Crystal record: Nb3WO8 (R3m)

Nb3WO8 was derived from NbS2 (R3m) by replacing S by O, then replacing 25% of the Nb by W in an ordered pattern.

Method
Structure relaxed by r2SCAN+D3(BJ) in our DFT code. Relaxed separately: rVV10 (our DFT code).

Computing times, on virtual CPUs of a shared AMD EPYC server
Method | k-points | One run
r2SCAN+D3(BJ) (our DFT code) | 7×7×7 | 71 s on 1 CPU
rVV10 (our DFT code) | 7×7×7 | 42 s on 1 CPU
PBEsol+DMFT (w2dynamics) | 8×8×8 | not given
One run is the wall time to compute the 12-atom cell from scratch, at fixed geometry with those k-points, plus any analysis of its bands, orbitals and charges, which differs between methods. DMFT's k-points and times are for primitive cells, which can have fewer atoms, and one run covers its bands and all the iterations of its loop.

The density of states is a broadened average over interpolated bands, and can be 20% or more from the value at the Fermi level itself.

Structure
The crystal is trigonal (R3m). Its primitive cell in extended XYZ format, in Å:
12
Lattice="2.9256 -1.6891 4.8741 0 3.3782 4.8741 -2.9256 -1.6891 4.8741" pbc="T T T"
O -1.504 -0.868 6.048
O 0 1.737 6.048
O 1.504 -0.868 6.048
O 0 0 10.929
O 0 0 8.559
O 1.505 -0.869 3.701
O 0 1.738 3.701
O -1.505 -0.869 3.701
W 0 0 0.001
Nb 1.446 -0.835 9.747
Nb 0 1.67 9.747
Nb -1.446 -0.835 9.747

Stability
At 0 K, r2SCAN+D3(BJ) finds no imaginary vibration at the zone centre.

Properties
Formation energy (eV/atom): r2SCAN+D3(BJ) gives −2.315, rVV10 gives −2.285
Volume per atom (Å³): r2SCAN+D3(BJ) gives 12.04, rVV10 gives 12.38
Bulk modulus (GPa): rVV10 gives 97
Density of states within 0.4 eV of E_F (states/eV per atom): r2SCAN+D3(BJ) gives 0.53, rVV10 gives 0.58

It has no band gap in r2SCAN+D3(BJ), and the states at the Fermi level are mainly Nb d and O p. The hybrid HSE06+D3(BJ) in the program VASP has no result, as it failed a test of convergence. Dynamical mean-field theory (PBEsol+DMFT in w2dynamics; U = 3.1 eV and J = 0.48 eV on Nb d; a static U of 8 eV on O p) describes the paramagnet at 600 K. Such results depend on U and J, and some true Mott insulators stay metals. The paramagnet is a Fermi liquid. It has a mass enhancement of 1.1 and no large unscreened d moment.